Relaxed structures: ZrN

In ZrN, every Zr atom was replaced by Ti, Mo or Hf. Each began in the structure of ZrN, and the atoms and the lattice relaxed within its symmetry.

MoN (P63/mmc), relaxed in PBEsol (ABINIT):
{"group": "P6_3/mmc", "cell": {"a": 2.898, "c": 5.432}, "sites": [["Mo", "2c", "1/3", "2/3", 0.25], ["N", "2a", 0, 0, 0]]}
